Relaxed structures: Ti3NbGe5Si3

One point defect at a time was put into Ti3NbGe5Si3: Ti vacancy (next to 5 Ge, 2 Nb, 5 Si and 2 Ti); Ge vacancy (next to 8 Ge, 2 Nb, 1 Si and 3 Ti). The perfect cell has 36 atoms. Its lattice was held, and the atoms relaxed.

A neutral Ti vacancy (next to 5 Ge, 2 Nb, 5 Si and 2 Ti) in Ti3NbGe5Si3 (P2), 36-atom cell, relaxed in r2SCAN:
35
Lattice="0 8.4897 0 -7.3993 0 4.3581 7.4005 0 4.36" pbc="T T T"
Si 1.298 0.706 2.135
Si -3.764 0.706 2.223
Ti -1.233 2.082 2.179
Ti 3.7 2.15 2.196
Ge -3.693 3.443 2.183
Ge 1.227 3.443 2.176
Ge -1.233 4.933 2.179
Ge 3.706 4.959 2.187
Nb 1.229 6.367 2.198
Ge -1.233 7.824 2.179
Ti 0.009 0.026 4.365
Ti 4.925 0.026 4.354
Si -2.447 1.414 4.375
Si 2.467 1.376 4.359
Si -4.933 2.811 4.358
Si -0.003 2.767 4.353
Si 4.938 2.767 4.366
Ti -2.459 4.203 4.361
Ti 2.467 4.185 4.359
Ti 7.393 4.203 4.358
Ge -4.933 5.51 4.358
Ge -0.006 5.627 4.362
Ge 4.94 5.627 4.357
Ge -7.354 7.172 4.364
Ge -2.512 7.172 4.352
Ge 2.467 7.183 4.359
Ge -3.817 7.927 6.442
Si -1.232 0.736 6.538
Ti 1.234 2.15 6.522
Ge -1.232 3.454 6.538
Ge 1.229 4.959 6.531
Nb -1.232 6.423 6.538
Nb 3.705 6.367 6.521
Ge 1.352 7.927 6.635
Si -0.018 1.414 8.701

A neutral Ti vacancy (next to 5 Ge, 2 Nb, 5 Si and 2 Ti) in Ti3NbGe5Si3 (P2), 36-atom cell, relaxed in PBEsol:
35
Lattice="0 8.4092 0 -7.3586 0 4.3453 7.3605 0 4.3484" pbc="T T T"
Si 1.286 0.696 2.124
Si -3.738 0.696 2.223
Ti -1.226 2.064 2.173
Ti 3.683 2.129 2.191
Ge -3.678 3.425 2.179
Ge 1.225 3.425 2.167
Ge -1.226 4.877 2.173
Ge 3.685 4.907 2.179
Nb 1.222 6.304 2.191
Ge -1.226 7.756 2.173
Ti 4.898 0.025 4.343
Si 2.454 1.373 4.347
Si -4.905 2.74 4.346
Si 0.001 2.74 4.339
Ti -2.443 4.168 4.349
Ti 2.454 4.154 4.347
Ti 7.352 4.168 4.346
Ge -4.905 5.482 4.346
Ge 4.913 5.577 4.344
Ge -2.49 7.086 4.338
Ge 2.454 7.104 4.347
Ti 0.01 0.025 4.352
Si -2.431 1.416 4.363
Si 4.908 2.74 4.356
Ge -0.005 5.577 4.35
Ge -7.321 7.086 4.354
Ge -3.789 7.846 6.424
Si -1.225 0.721 6.52
Ti 1.225 2.129 6.503
Ge -1.225 3.437 6.52
Ge 1.224 4.907 6.516
Nb 3.686 6.304 6.504
Nb -1.225 6.362 6.52
Ge 1.338 7.846 6.616
Si -0.02 1.416 8.677

A neutral Ge vacancy (next to 8 Ge, 2 Nb, 1 Si and 3 Ti) in Ti3NbGe5Si3 (P2), 36-atom cell, relaxed in r2SCAN:
35
Lattice="0 8.4897 0 -7.3993 0 4.3581 7.4005 0 4.36" pbc="T T T"
Ge 1.256 3.527 2.146
Si -3.679 0.765 2.172
Si 1.213 0.765 2.187
Ti -1.233 2.138 2.179
Ge -3.722 3.527 2.213
Ge -1.233 4.975 2.179
Nb 1.22 6.378 2.234
Ge -1.233 7.812 2.179
Ti 4.944 0.019 4.35
Ti -2.431 4.179 4.349
Ge 4.901 5.561 4.297
Ge -7.239 6.999 4.346
Ti -0.01 0.019 4.369
Ti -4.933 0.144 4.358
Si -2.451 1.401 4.354
Si 2.467 1.404 4.359
Si 7.385 1.401 4.364
Si 0.029 2.797 4.363
Si 4.905 2.797 4.355
Si -4.933 2.889 4.358
Ti 2.467 4.205 4.359
Ti 7.365 4.179 4.37
Ge 0.033 5.561 4.422
Ge -2.626 6.999 4.37
Ge 2.467 7.134 4.359
Ge -3.824 4.996 6.393
Si -1.232 0.747 6.538
Ti -3.701 2.113 6.515
Ge -1.232 3.504 6.538
Nb -1.232 6.424 6.538
Nb 3.714 6.378 6.484
Ge -3.734 7.82 6.511
Ti 1.236 2.113 6.562
Ge 1.269 7.82 6.565
Ge 1.359 4.996 6.684

A neutral Ge vacancy (next to 8 Ge, 2 Nb, 1 Si and 3 Ti) in Ti3NbGe5Si3 (P2), 36-atom cell, relaxed in PBEsol:
35
Lattice="0 8.4092 0 -7.3586 0 4.3453 7.3605 0 4.3484" pbc="T T T"
Ge 1.241 3.493 2.149
Si -3.661 0.746 2.166
Si 1.209 0.746 2.181
Ti -1.226 2.116 2.173
Ge -3.693 3.493 2.197
Ge -1.226 4.924 2.173
Nb 1.215 6.317 2.221
Ge -1.226 7.741 2.173
Ti 4.918 0.017 4.339
Ti -4.905 0.13 4.346
Si -2.441 1.392 4.343
Si 2.454 1.403 4.347
Si 4.885 2.762 4.342
Si -4.905 2.867 4.346
Ti -2.417 4.141 4.333
Ti 2.454 4.169 4.347
Ge 4.873 5.518 4.286
Ge -7.206 6.929 4.333
Ge 2.454 7.053 4.347
Ti -0.01 0.017 4.356
Si 7.349 1.392 4.352
Si 0.024 2.762 4.353
Ti 7.326 4.141 4.362
Ge 0.035 5.518 4.409
Ge -2.605 6.929 4.359
Ge -3.805 4.945 6.363
Si -1.225 0.736 6.52
Ti -3.68 2.097 6.497
Ti 1.229 2.097 6.543
Ge -1.225 3.488 6.52
Nb 3.693 6.317 6.474
Nb -1.225 6.361 6.52
Ge -3.708 7.756 6.499
Ge 1.258 7.756 6.541
Ge 1.355 4.945 6.677
